Computed properties of ZrPt5Co2 (I4/mmm)

ZrPt5Co2 was modelled from ZrPt5Cu2 (I4/mmm) by replacing Cu by Co.

Structure relaxed by r2SCAN in a DFT program. Relaxed separately: PBEsol and the machine-learned potential SevenNet-l3i5.

Computing times, on virtual CPUs of a shared AMD EPYC server
Method | k-points | One run
r2SCAN | 10×10×10 | 1.8 min on 2 CPUs
PBEsol | 10×10×10 | 1.8 min on 1 CPU
r2SCAN (second run) | 10×10×10 | 2.2 min on 1 CPU
SevenNet-l3i5 | n/a | under 1 s on 1 CPU
One run is the wall time to compute the 8-atom cell from scratch, at fixed geometry with those k-points, plus any analysis of its bands, orbitals and charges, which differs between methods.

r2SCAN tends to overstate a metal's moments. The density of states is a broadened average over interpolated bands, and can be 20% or more from the value at the Fermi level itself. Bulk ZrPt5Co2 was computed with parallel spins. At its relaxed geometry under PBEsol, the lower of two antiparallel starts ends within 15 meV per magnetic atom, so the true order is left open.

Property | r2SCAN | PBEsol | SevenNet-l3i5
Formation energy (eV/atom) | −0.576 | −0.504 | −0.511
Spin moment per atom (μB) | 0.63 | 0.58 | n/a
Volume per atom (Å³) | 14.88 | 14.51 | 14.98
Bulk modulus (GPa) | 226 | 245 | 233
Density of states at E_F (states/eV per atom) | 0.64 | 0.89 | n/a
Shear modulus (GPa) | 89 | 106 | 79

It has no band gap in r2SCAN, and the states at the Fermi level are mainly Co d and Pt d. The force field EAM disagrees on the shear modulus, giving 42 GPa.

At 0 K, PBEsol finds no imaginary vibration at the zone centre, though SevenNet-l3i5 finds a vibration that is very soft or unstable.

The crystal is tetragonal (I4/mmm). Its primitive cell in extended XYZ format, in Å:
8
Lattice="0 -3.9316 0 -3.9316 0 0 1.9658 -1.9658 -7.7019" pbc="T T T"
Co -1.966 -1.966 -3.801
Co 0 -3.932 -3.901
Zr 0 0 0
Pt -1.966 -1.966 0
Pt -1.966 -3.932 -5.634
Pt 0 -1.966 -2.068
Pt 0 -1.966 -5.634
Pt -1.966 -3.932 -2.068